Relaxed structures: AgNi2IO6

One point defect at a time was put into AgNi2IO6: Ag-on-Ni antisite (site 2 of 2); Ni-on-Ag antisite. The perfect cell has 40 atoms. Its lattice was held, and the atoms relaxed.

AgNi2IO6 (R3), spin-polarized, relaxed in PBEsol (VASP):
{"group": "R3", "cell": {"a": 5.288, "c": 13.53}, "sites": [["Ag", "3a", 0, 0, 0.9835], ["I", "3a", 0, 0, 0.5128], ["Ni", "3a", 0, 0, 0.2076], ["Ni", "3a", 0, 0, 0.7272], ["O", "9b", 0.0643, 0.346, 0.7945], ["O", "9b", 0.0946, 0.7368, 0.2793]]}

A neutral Ni-on-Ag antisite in AgNi2IO6 (R3), 40-atom cell, spin-polarized, relaxed in PBEsol (VASP):
{"group": "R3", "cell": {"a": 10.577, "c": 13.53}, "sites": [["Ag", "9b", 0.1667, 0.3349, 0.3514], ["I", "3a", 0, 0, 0.4869], ["I", "9b", 0.1679, 0.3421, 0.82], ["Ni", "3a", 0, 0, 0.275], ["Ni", "3a", 0, 0, 0.7935], ["Ni", "3a", 0, 0, 0.9859], ["Ni", "9b", 0.0023, 0.5048, 0.7919], ["Ni", "9b", 0.1668, 0.3357, 0.6065], ["O", "9b", 0.0294, 0.3545, 0.2007], ["O", "9b", 0.0303, 0.8586, 0.2069], ["O", "9b", 0.0467, 0.6786, 0.7214], ["O", "9b", 0.0502, 0.1834, 0.7207], ["O", "9b", 0.1395, 0.6719, 0.2059], ["O", "9b", 0.1475, 0.4717, 0.72], ["O", "9b", 0.1502, 0.124, 0.8836], ["O", "9b", 0.1553, 0.0368, 0.3872]]}
